Relaxed structures: Cs4HCl2Br

In Cs4HCl2Br, one Cs atom in 16 (next to 2 Br, 3 Cl and 1 H) was replaced by Rb or Ba. All runs used one cell of 32 atoms, in which the atoms and the lattice relaxed.

Rb substituting for Cs (next to 2 Br, 3 Cl and 1 H) in Cs4HCl2Br (P2/m), 1 in 16, relaxed in r2SCAN:
32
Lattice="-5.6894 0 -8.0543 8.5466 9.8425 -0.0135 8.5466 -9.8425 -0.0135" pbc="T T T"
H 2.836 -4.948 -8.053
H 2.836 4.948 -8.053
Cl -1.404 -2.479 -8.04
Cl -1.404 2.479 -8.04
Cs 4.268 -7.379 -6.155
Cs 0.028 -5 -6.162
Cs 4.259 -2.439 -6.189
Cs 8.573 0 -6.173
Cs 4.259 2.439 -6.189
Cs 0.028 5 -6.162
Cs 4.268 7.379 -6.155
Cs -0.006 0 -6.139
Br 1.415 -2.481 -4.052
Br 1.415 2.481 -4.052
Cl 5.714 -4.895 -4.049
Br 10.021 -2.384 -3.984
Cl 5.694 0 -4.031
Cl 14.191 0 -4.012
Br 10.021 2.384 -3.984
Cl 5.714 4.895 -4.049
Rb 11.417 0 -1.956
Cs 7.126 -7.383 -1.922
Cs 11.38 -4.917 -1.919
Cs 7.155 -2.444 -1.898
Cs 2.826 0 -1.905
Cs 7.155 2.444 -1.898
Cs 11.38 4.917 -1.919
Cs 7.126 7.383 -1.922
Cl 12.773 -2.373 -0.09
H 8.613 0 -0.052
Cl 12.773 2.373 -0.09
H 0.014 0 -0.009

Rb substituting for Cs (next to 2 Br, 3 Cl and 1 H) in Cs4HCl2Br (P2/m), 1 in 16, relaxed in PBEsol:
32
Lattice="-5.5975 0 -7.9299 8.4058 9.6847 -0.0114 8.4058 -9.6847 -0.0114" pbc="T T T"
H 2.789 -4.865 -7.928
Cl -1.384 -2.437 -7.918
Cl -1.384 2.437 -7.918
H 2.789 4.865 -7.928
Cs 4.194 -7.262 -6.057
Cs 0.033 -4.91 -6.066
Cs 4.187 -2.402 -6.088
Cs 8.436 0 -6.077
Cs 4.187 2.402 -6.088
Cs 0.033 4.91 -6.066
Cs 4.194 7.262 -6.057
Cs 0.004 0 -6.049
Cl 5.618 -4.821 -3.984
Br 1.393 -2.438 -3.986
Cl 5.599 0 -3.968
Cl 13.965 0 -3.953
Br 1.393 2.438 -3.986
Cl 5.618 4.821 -3.984
Br 9.85 -2.352 -3.925
Br 9.85 2.352 -3.925
Cs 7.01 -7.266 -1.891
Cs 11.185 -4.837 -1.885
Cs 7.035 -2.407 -1.871
Cs 2.773 0 -1.873
Rb 11.219 0 -1.915
Cs 7.035 2.407 -1.871
Cs 11.185 4.837 -1.885
Cs 7.01 7.266 -1.891
Cl 12.568 -2.345 -0.077
Cl 12.568 2.345 -0.077
H 0.011 0 -0.008
H 8.466 0 -0.046

Ba substituting for Cs (next to 2 Br, 3 Cl and 1 H) in Cs4HCl2Br (P2/m), 1 in 16, relaxed in r2SCAN:
32
Lattice="-5.6726 0 -8.0638 8.5728 9.7693 -0.0495 8.5728 -9.7693 -0.0495" pbc="T T T"
H 2.853 -4.941 -8.089
H 11.45 0 -8.13
H 2.853 4.941 -8.089
Cl -1.363 -2.467 -8.034
Cl -1.363 2.467 -8.034
Cs 4.274 -7.268 -6.239
Cs 8.603 -4.753 -6.224
Cs 4.28 -2.415 -6.227
Cs 8.617 0 -6.22
Cs 4.28 2.415 -6.227
Cs 8.603 4.753 -6.224
Cs 4.274 7.268 -6.239
Cs -0.363 0 -5.909
Cl 5.76 -4.848 -4.088
Br 1.405 -2.467 -4.105
Cl 5.757 0 -4.071
Br 1.405 2.467 -4.105
Cl 5.76 4.848 -4.088
Br 10.13 -2.284 -3.965
Br 10.13 2.284 -3.965
Cl 13.995 0 -3.899
Cs 11.458 -4.926 -2
Cs 2.884 0 -1.96
Ba 11.457 0 -2.028
Cs 11.458 4.926 -2
Cs 7.198 -7.281 -1.917
Cs 7.186 -2.434 -1.915
Cs 7.186 2.434 -1.915
Cs 7.198 7.281 -1.917
H 9.334 0 -0.515
Cl 12.745 -2.234 -0.262
Cl 12.745 2.234 -0.262

Ba substituting for Cs (next to 2 Br, 3 Cl and 1 H) in Cs4HCl2Br (P2/m), 1 in 16, relaxed in PBEsol:
32
Lattice="-5.5783 0 -7.9357 8.4202 9.6042 -0.0415 8.4202 -9.6042 -0.0415" pbc="T T T"
H 2.794 -4.853 -7.952
H 11.254 0 -8
H 2.794 4.853 -7.952
Cl -1.344 -2.423 -7.904
Cl -1.344 2.423 -7.904
Cs 4.187 -7.142 -6.131
Cs 8.455 -4.68 -6.115
Cs 4.206 -2.381 -6.116
Cs 8.466 0 -6.114
Cs 4.206 2.381 -6.116
Cs 8.455 4.68 -6.115
Cs 4.187 7.142 -6.131
Cs -0.36 0 -5.817
Cl 5.662 -4.765 -4.017
Br 1.379 -2.416 -4.043
Cl 5.648 0 -3.997
Br 1.379 2.416 -4.043
Cl 5.662 4.765 -4.017
Br 9.942 -2.247 -3.894
Br 9.942 2.247 -3.894
Cl 13.748 0 -3.832
Cs 11.245 -4.842 -1.961
Ba 11.249 0 -1.979
Cs 11.245 4.842 -1.961
Cs 7.072 -7.159 -1.881
Cs 7.058 -2.395 -1.881
Cs 2.813 0 -1.917
Cs 7.058 2.395 -1.881
Cs 7.072 7.159 -1.881
H 9.124 0 -0.468
Cl 12.522 -2.205 -0.243
Cl 12.522 2.205 -0.243
